Relaxed structures: Ga2AlP3

Shear strain was applied to Ga2AlP3 between [11-20] and [1-100]. The strain is the decrease of the right angle between them, in hundredths of a radian. Indices refer to the conventional cell of the ordered crystal (P3m1). On the cubic axes of the simpler crystal in which Al and Ga aren't told apart, [11-20] is of the type <110> and [1-100] is of the type <211>. Only the atoms relaxed in the strained cells.

Ga2AlP3 (P3m1), +1.2% shear strain between [11-20] and [1-100], relaxed in PBE (VASP):
6
Lattice="1.9668 3.3832 0 1.9263 -3.3598 0 0 0 -9.5332" pbc="T T T"
Ga 3.89 0.023 -9.532
P 0.003 0 -7.15
Ga 1.949 1.135 -6.355
P 1.957 1.136 -3.965
Al 1.936 -1.112 -3.181
P 1.944 -1.112 -0.799

Ga2AlP3 (P3m1), +2.4% shear strain between [11-20] and [1-100], relaxed in PBE (VASP):
6
Lattice="1.987 3.3948 0 1.9061 -3.3481 0 0 0 -9.5332" pbc="T T T"
Ga 3.887 0.047 -9.532
P 0.006 0 -7.15
Ga 1.952 1.147 -6.355
P 1.968 1.147 -3.965
Al 1.925 -1.1 -3.181
P 1.941 -1.101 -0.799

Ga2AlP3 (P3m1), +3.6% shear strain between [11-20] and [1-100], relaxed in PBE (VASP):
6
Lattice="2.0072 3.4065 0 1.8858 -3.3364 0 0 0 -9.5332" pbc="T T T"
Ga 3.883 0.07 -9.532
P 0.009 0 -7.151
Ga 1.955 1.159 -6.355
P 1.979 1.159 -3.965
Al 1.915 -1.088 -3.181
P 1.937 -1.089 -0.799
